Relaxed structures: USn

The crystal structure of USn was changed from P4/mmm to CuPt type, NiAs type, I41/amd or CsCl type. The composition was held, and the atoms and the lattice relaxed within each structure's symmetry.

USn (P4/mmm), spin-polarized, unstable to distortion according to a learned potential, relaxed in PBEsol (our DFT code):
{"group": "P4/mmm", "cell": {"a": 3.035, "c": 4.906}, "sites": [["Sn", "1a", 0, 0, 0], ["U", "1d", 0.5, 0.5, 0.5]]}

USn (P4/mmm), spin-polarized, unstable to distortion according to a learned potential, relaxed in optB86b-vdW (VASP):
{"group": "P4/mmm", "cell": {"a": 3.131, "c": 4.822}, "sites": [["Sn", "1a", 0, 0, 0], ["U", "1d", 0.5, 0.5, 0.5]]}

USn (P4/mmm), spin-polarized, unstable to distortion according to a learned potential, relaxed in OFR2 (VASP) (doubtful):
{"group": "P4/mmm", "cell": {"a": 3.202, "c": 4.743}, "sites": [["Sn", "1a", 0, 0, 0], ["U", "1d", 0.5, 0.5, 0.5]]}

USn (R-3m), spin-polarized, relaxed in optB86b-vdW (VASP):
{"group": "R-3m", "cell": {"a": 3.117, "c": 16.652}, "sites": [["Sn", "3b", 0, 0, 0.5], ["U", "3a", 0, 0, 0]]}

USn (R-3m), spin-polarized, relaxed in r2SCAN (VASP):
{"group": "R-3m", "cell": {"a": 3.123, "c": 16.888}, "sites": [["Sn", "3b", 0, 0, 0.5], ["U", "3a", 0, 0, 0]]}

USn (R-3m), spin-polarized, relaxed in OFR2 (VASP):
{"group": "R-3m", "cell": {"a": 3.085, "c": 16.714}, "sites": [["Sn", "3b", 0, 0, 0.5], ["U", "3a", 0, 0, 0]]}

USn (R-3m), spin-polarized, relaxed in HSE06 (our DFT code) (doubtful: it relaxed to a cell whose proportions differ from the given one's by over 8%):
{"group": "R-3m", "cell": {"a": 3.321, "c": 16.228}, "sites": [["Sn", "3b", 0, 0, 0.5], ["U", "3a", 0, 0, 0]]}

USn (P63/mmc), spin-polarized, unstable to distortion according to a learned potential, relaxed in optB86b-vdW (VASP):
{"group": "P6_3/mmc", "cell": {"a": 4.781, "c": 5.746}, "sites": [["Sn", "2c", "1/3", "2/3", 0.25], ["U", "2a", 0, 0, 0]]}

USn (P63/mmc), spin-polarized, unstable to distortion according to a learned potential, relaxed in r2SCAN (VASP) (doubtful: it relaxed to a cell whose proportions differ from the given one's by over 8%):
{"group": "P6_3/mmc", "cell": {"a": 4.753, "c": 6.4}, "sites": [["Sn", "2c", "1/3", "2/3", 0.25], ["U", "2a", 0, 0, 0]]}

USn (P63/mmc), spin-polarized, unstable to distortion according to a learned potential, relaxed in HSE06 (our DFT code):
{"group": "P6_3/mmc", "cell": {"a": 4.885, "c": 5.734}, "sites": [["Sn", "2c", "1/3", "2/3", 0.25], ["U", "2a", 0, 0, 0]]}

USn (I41/amd), spin-polarized, unstable to distortion according to a learned potential, relaxed in optB86b-vdW (VASP):
{"group": "I4_1/amd", "origin": 2, "cell": {"a": 4.437, "c": 9.867}, "sites": [["Sn", "4b", 0, 0.25, 0.375], ["U", "4a", 0, 0.25, 0.875]]}

USn (I41/amd), spin-polarized, unstable to distortion according to a learned potential, relaxed in HSE06 (our DFT code) (doubtful):
{"group": "I4_1/amd", "origin": 2, "cell": {"a": 4.553, "c": 10.883}, "sites": [["Sn", "4b", 0, 0.25, 0.375], ["U", "4a", 0, 0.25, 0.875]]}

USn (Pm-3m), spin-polarized, unstable to distortion according to a learned potential, relaxed in optB86b-vdW (VASP):
{"group": "Pm-3m", "cell": {"a": 3.709}, "sites": [["Sn", "1b", 0.5, 0.5, 0.5], ["U", "1a", 0, 0, 0]]}

USn (Pm-3m), spin-polarized, unstable to distortion according to a learned potential, relaxed in r2SCAN (VASP):
{"group": "Pm-3m", "cell": {"a": 3.762}, "sites": [["Sn", "1b", 0.5, 0.5, 0.5], ["U", "1a", 0, 0, 0]]}

USn (Pm-3m), spin-polarized, unstable to distortion according to a learned potential, relaxed in OFR2 (VASP):
{"group": "Pm-3m", "cell": {"a": 3.717}, "sites": [["Sn", "1b", 0.5, 0.5, 0.5], ["U", "1a", 0, 0, 0]]}

USn (Pm-3m), spin-polarized, unstable to distortion according to a learned potential, relaxed in HSE06 (our DFT code):
{"group": "Pm-3m", "cell": {"a": 3.76}, "sites": [["Sn", "1b", 0.5, 0.5, 0.5], ["U", "1a", 0, 0, 0]]}
